Relaxed structures: Ge3Si5

The amount of As in Ge3Si5 was varied, by putting it in place of one Si atom (site 5 of 5) in cells of 32 and 8 atoms. In each cell the atoms and the lattice relaxed.

As substituting for Si (site 5 of 5) in Ge3Si5 (R3m), 5% As, relaxed in PBEsol:
{"group": "R3m", "cell": {"a": 7.816, "c": 38.161}, "sites": [["As", "3a", 0, 0, 0.6869], ["Ge", "3a", 0, 0, 0.3746], ["Ge", "3a", 0, 0, 0.4389], ["Ge", "3a", 0, 0, 0.9369], ["Ge", "9b", 0.0003, 0.5002, 0.4393], ["Ge", "9b", 0.001, 0.5005, 0.9371], ["Ge", "9b", 0.1737, 0.3475, 0.7083], ["Si", "3a", 0, 0, 0.1266], ["Si", "3a", 0, 0, 0.1882], ["Si", "3a", 0, 0, 0.624], ["Si", "3a", 0, 0, 0.8739], ["Si", "9b", 0.0007, 0.5004, 0.6246], ["Si", "9b", 0.0007, 0.5004, 0.1265], ["Si", "9b", 0.1668, 0.3335, 0.5213], ["Si", "9b", 0.167, 0.334, 0.2073], ["Si", "9b", 0.1685, 0.337, 0.019]]}

As substituting for Si (site 5 of 5) in Ge3Si5 (R3m), 20% As, relaxed in PBEsol:
8
Lattice="1.9931 3.4522 0 -1.9931 3.4522 0 0 -2.3015 12.5299" pbc="T T T"
As 0 4.603 0.724
Ge 0 2.301 1.565
Ge 0 2.301 4.034
Si 0 0 4.757
Si 0 0 7.107
Si 0 4.603 7.761
Ge 0 4.603 10.172
Si 0 2.301 10.867
